Relaxed structures: GaAl5P6

In GaAl5P6, one Al atom in 20 (site 3 of 3) was replaced by B, Zn or Ge. All runs used one cell of 48 atoms, in which the atoms and the lattice relaxed.

B substituting for Al (site 3 of 3) in GaAl5P6 (P-4m2), 1 in 20, relaxed in r2SCAN:
48
Lattice="0 7.6927 0 -7.6965 0 0 3.8482 3.8464 16.2842" pbc="T T T"
Al 0 3.846 0.009
Al -3.848 7.693 0.036
Al 0 7.693 0.006
Al -3.848 3.846 0.101
P 0 1.921 1.369
P 0 5.772 1.369
P -3.848 1.88 1.465
P -3.848 5.813 1.465
Al -5.821 1.88 2.794
Al -1.875 1.88 2.794
Al -5.821 5.813 2.794
Al -1.875 5.813 2.794
P -5.775 3.846 4.086
P -1.922 3.846 4.086
P -5.984 7.693 4.259
P -1.713 7.693 4.259
Al -3.848 3.846 5.437
Al 0 3.846 5.428
Al -3.848 7.693 5.435
B 0 7.693 5.449
P 0 1.718 6.615
P 0 5.974 6.615
P -3.848 1.918 6.776
P -3.848 5.775 6.776
Ga -1.882 5.818 8.065
Ga 1.882 5.818 8.065
Ga -1.882 9.567 8.065
Ga 1.882 9.567 8.065
P -1.884 3.846 9.391
P 1.884 3.846 9.391
P -1.921 7.693 9.484
P 1.921 7.693 9.484
Al -3.848 3.846 10.748
Al 0 3.846 10.809
Al -3.848 7.693 10.838
Al 0 7.693 10.84
P -3.848 5.751 12.181
P 0 5.762 12.194
P -3.848 9.635 12.181
P 0 9.623 12.194
Al -1.922 5.768 13.565
Al 1.922 5.768 13.565
Al -1.922 9.618 13.565
Al 1.922 9.618 13.565
P -1.917 3.846 14.937
P 1.917 3.846 14.937
P -1.904 7.693 14.952
P 1.904 7.693 14.952

B substituting for Al (site 3 of 3) in GaAl5P6 (P-4m2), 1 in 20, relaxed in PBEsol:
48
Lattice="0 7.6794 0 -7.6836 0 0 3.8418 3.8397 16.2446" pbc="T T T"
Al 0 3.84 0.005
Al -3.842 7.679 0.038
Al 0 7.679 0.005
Al -3.842 3.84 0.115
P 0 1.918 1.365
P 0 5.761 1.365
P -3.842 1.872 1.472
P -3.842 5.808 1.472
Al -5.816 1.871 2.794
Al -1.868 1.871 2.794
Al -5.816 5.809 2.794
Al -1.868 5.809 2.794
P -5.766 3.84 4.077
P -1.917 3.84 4.077
P -5.989 7.679 4.263
P -1.694 7.679 4.263
Al -3.842 3.84 5.423
Al 0 3.84 5.422
Al -3.842 7.679 5.414
B 0 7.679 5.441
P 0 1.704 6.592
P 0 5.975 6.592
P -3.842 1.912 6.76
P -3.842 5.767 6.76
Ga -1.876 5.811 8.04
Ga 1.876 5.811 8.04
Ga -1.876 9.548 8.04
Ga 1.876 9.548 8.04
P -1.878 3.84 9.356
P 1.878 3.84 9.356
P -1.919 7.679 9.458
P 1.919 7.679 9.458
Al -3.842 3.84 10.71
Al 0 3.84 10.778
Al -3.842 7.679 10.813
Al 0 7.679 10.812
P -3.842 5.737 12.148
P -3.842 9.622 12.148
P 0 5.751 12.161
P 0 9.608 12.161
Al -1.918 5.758 13.531
Al 1.918 5.758 13.531
Al -1.918 9.601 13.531
Al 1.918 9.601 13.531
P -1.913 3.84 14.901
P 1.913 3.84 14.901
P -1.896 7.679 14.918
P 1.896 7.679 14.918

Zn substituting for Al (site 3 of 3) in GaAl5P6 (P-4m2), 1 in 20, relaxed in r2SCAN:
48
Lattice="0 7.7083 0 -7.7343 0 0 3.8671 3.8541 16.4948" pbc="T T T"
Al -3.867 0 0.001
Al 0 3.854 0.004
Al 0 7.708 0.005
P -3.867 1.934 1.365
P 0 1.927 1.382
P -3.867 5.775 1.365
P 0 5.781 1.382
Al -5.793 1.912 2.754
Al -1.941 1.912 2.754
Al -5.793 5.796 2.754
Al -1.941 5.796 2.754
P -5.797 3.854 4.128
P -1.937 3.854 4.128
P -5.801 7.708 4.128
P -1.933 7.708 4.128
Al -3.867 3.854 5.505
Al 0 3.854 5.49
Al -3.867 7.708 5.486
Zn 0 7.708 5.48
P -3.867 1.925 6.878
P 0 1.923 6.893
P -3.867 5.783 6.878
P 0 5.785 6.893
Ga -1.926 1.934 8.239
Ga 1.926 1.934 8.239
Ga -1.926 5.775 8.239
Ga 1.926 5.775 8.239
P -1.94 3.854 9.634
P 1.94 3.854 9.634
P -1.935 7.708 9.618
P 1.935 7.708 9.618
Al -3.867 3.854 11.003
Al 0 3.854 10.99
Al -3.867 7.708 10.989
Al 0 7.708 10.986
P -3.867 5.785 12.371
P 0 5.783 12.368
P -3.867 9.632 12.371
P 0 9.634 12.368
Al -1.934 5.782 13.744
Al 1.934 5.782 13.744
Al -1.934 9.635 13.744
Al 1.934 9.635 13.744
P -1.935 3.854 15.119
P 1.935 3.854 15.119
P -1.937 7.708 15.118
P 1.937 7.708 15.118
Al 0 7.708 16.485

Zn substituting for Al (site 3 of 3) in GaAl5P6 (P-4m2), 1 in 20, relaxed in PBEsol:
48
Lattice="0 7.6905 0 -7.7239 0 0 3.862 3.8452 16.4617" pbc="T T T"
Al -3.862 0 0.001
Al 0 3.845 0.006
Al 0 7.69 0.006
P -3.862 1.929 1.366
P 0 1.923 1.384
P -3.862 5.762 1.366
P 0 5.768 1.384
Al -5.785 1.905 2.752
Al -1.939 1.905 2.752
Al -5.785 5.785 2.752
Al -1.939 5.785 2.752
P -5.79 3.845 4.123
P -1.934 3.845 4.123
P -5.804 7.69 4.133
P -1.92 7.69 4.133
Al -3.862 3.845 5.496
Al 0 3.845 5.485
Al -3.862 7.69 5.471
Zn 0 7.69 5.471
P -3.862 1.919 6.867
P 0 1.908 6.874
P -3.862 5.772 6.867
P 0 5.782 6.874
Ga -1.922 1.929 8.219
Ga 1.922 1.929 8.219
Ga -1.922 5.761 8.219
Ga 1.922 5.761 8.219
P -1.937 3.845 9.609
P 1.937 3.845 9.609
P -1.932 7.69 9.593
P 1.932 7.69 9.593
Al -3.862 3.845 10.976
Al 0 3.845 10.964
Al -3.862 7.69 10.963
Al 0 7.69 10.96
P -3.862 5.771 12.344
P 0 5.769 12.342
P -3.862 9.61 12.344
P 0 9.612 12.342
Al -1.932 5.768 13.714
Al 1.932 5.768 13.714
Al -1.932 9.613 13.714
Al 1.932 9.613 13.714
P -1.932 3.845 15.09
P 1.932 3.845 15.09
P -1.934 7.69 15.089
P 1.934 7.69 15.089
Al 0 7.69 16.452

Ge substituting for Al (site 3 of 3) in GaAl5P6 (P-4m2), 1 in 20, relaxed in r2SCAN:
48
Lattice="0 7.7766 0 -7.7419 0 0 3.8709 3.8883 16.3448" pbc="T T T"
Al -3.871 0 0.002
Al -3.871 3.888 0.021
P -3.871 1.932 1.381
P 0 1.941 1.356
P -3.871 5.844 1.381
P 0 5.835 1.356
Al -5.819 1.949 2.727
Al -1.923 1.949 2.727
Al -5.819 5.828 2.727
Al -1.923 5.828 2.727
P -5.801 3.888 4.079
P -1.941 3.888 4.079
P -5.812 7.777 4.097
P -1.93 7.777 4.097
Al -3.871 3.888 5.448
Al 0 3.888 5.408
Al -3.871 7.777 5.48
Ge 0 7.777 5.516
P -3.871 1.951 6.807
P 0 2.015 6.811
P -3.871 5.826 6.807
P 0 5.762 6.811
Ga -5.798 1.952 8.175
Ga -1.944 1.952 8.175
Ga -5.798 5.825 8.175
Ga -1.944 5.825 8.175
P -1.936 3.888 9.532
P 1.936 3.888 9.532
P -1.931 7.777 9.515
P 1.931 7.777 9.515
Al -3.871 3.888 10.902
Al 0 3.888 10.895
Al -3.871 7.777 10.881
Al 0 7.777 10.888
P -3.871 5.839 12.249
P 0 5.835 12.247
P -3.871 9.715 12.249
P 0 9.718 12.247
Al -1.934 5.836 13.619
Al 1.934 5.836 13.619
Al -1.934 9.717 13.619
Al 1.934 9.717 13.619
P -1.933 3.888 14.976
P 1.933 3.888 14.976
P -1.93 7.777 14.986
P 1.93 7.777 14.986
Al -3.871 3.888 16.337
Al 3.871 7.777 16.342

Ge substituting for Al (site 3 of 3) in GaAl5P6 (P-4m2), 1 in 20, relaxed in PBEsol:
48
Lattice="0 7.7667 0 -7.7314 0 0 3.8657 3.8833 16.2993" pbc="T T T"
Al -3.866 0 0.002
Al -3.866 3.883 0.027
P -3.866 1.927 1.38
P 0 1.939 1.351
P -3.866 5.839 1.38
P 0 5.828 1.351
Al -5.813 1.945 2.721
Al -1.919 1.945 2.721
Al -5.813 5.822 2.721
Al -1.919 5.822 2.721
P -5.791 3.883 4.068
P -1.94 3.883 4.068
P -5.806 7.767 4.089
P -1.925 7.767 4.089
Al -3.866 3.883 5.435
Al 0 3.883 5.389
Al -3.866 7.767 5.466
Ge 0 7.767 5.502
P -3.866 1.948 6.79
P 0 2.007 6.793
P -3.866 5.819 6.79
P 0 5.76 6.793
Ga -5.79 1.947 8.152
Ga -1.941 1.947 8.152
Ga -5.79 5.82 8.152
Ga -1.941 5.82 8.152
P -1.932 3.883 9.499
P 1.932 3.883 9.499
P -1.928 7.767 9.486
P 1.928 7.767 9.486
Al -3.866 3.883 10.868
Al 0 3.883 10.863
Al -3.866 7.767 10.85
Al 0 7.767 10.857
P -3.866 5.831 12.214
P 0 5.827 12.212
P -3.866 9.702 12.214
P 0 9.706 12.212
Al -1.931 5.829 13.581
Al 1.931 5.829 13.581
Al -1.931 9.705 13.581
Al 1.931 9.705 13.581
P -1.93 3.883 14.933
P 1.93 3.883 14.933
P -1.926 7.767 14.946
P 1.926 7.767 14.946
Al -3.866 3.883 16.29
Al 3.866 7.767 16.296
